Crystal record: CrAl5 (P6322)

The starting structure is that of MoAl5 (P6_322), with Mo replaced by Cr.

How was it computed?
PBE: plane-wave DFT (VASP), gave the structure
MACE-MPA-0: machine-learned potential, relaxed for itself

Computing times, on virtual CPUs of a shared server
Method | k-points | One run
PBE (VASP) | 8×8×4 | 2.1 min on 1 CPU
SCAN (VASP) | 8×8×4 | 3.6 min on 1 CPU
MACE-MPA-0 | n/a | under 1 s on 1 CPU
One run is the wall time to compute the 12-atom cell from scratch, at fixed geometry with those k-points, plus any analysis of its bands, orbitals and charges, which differs between methods.

The density of states is a broadened average over interpolated bands, and can be 20% or more from the value at the Fermi level itself. The properties listed below are for a state with no moment on Cr.

What does the calculation predict?
Formation energy (eV/atom): PBE gives −0.105, MACE-MPA-0 gives −0.054
Volume per atom (Å³): PBE gives 14.74, MACE-MPA-0 gives 14.67
Bulk modulus (GPa): MACE-MPA-0 gives 86
Density of states within 0.4 eV of E_F (states/eV per atom): PBE gives 0.32

It has no band gap in PBE, and the states at the Fermi level are mainly Cr d.

What is known of its stability?
At 0 K, MACE-MPA-0 finds no imaginary vibration in a supercell of 48 atoms.

Where are the atoms?
Hexagonal, P6322 (No. 182), with a = 4.829 Å, c = 8.758 Å
Al 6g (0, 0.6586, 0), 2b (0, 0, 1/4), 2d (2/3, 1/3, 1/4)
Cr 2c (1/3, 2/3, 1/4)